Relaxed structures: MnRhNiGe

In MnRhNiGe, every Rh atom was replaced by Co or Pd. Each began in the structure of MnRhNiGe, and the atoms and the lattice relaxed within its symmetry.

MnCoNiGe (F-43m), held on the lattice of MnRhNiGe, spin-polarized, relaxed in PBEsol (GPAW):
{"group": "F-43m", "cell": {"a": 5.89}, "sites": [["Co", "4c", 0.25, 0.25, 0.25], ["Ge", "4b", 0, 0, 0.5], ["Mn", "4a", 0, 0, 0], ["Ni", "4d", 0.25, 0.25, 0.75]]}
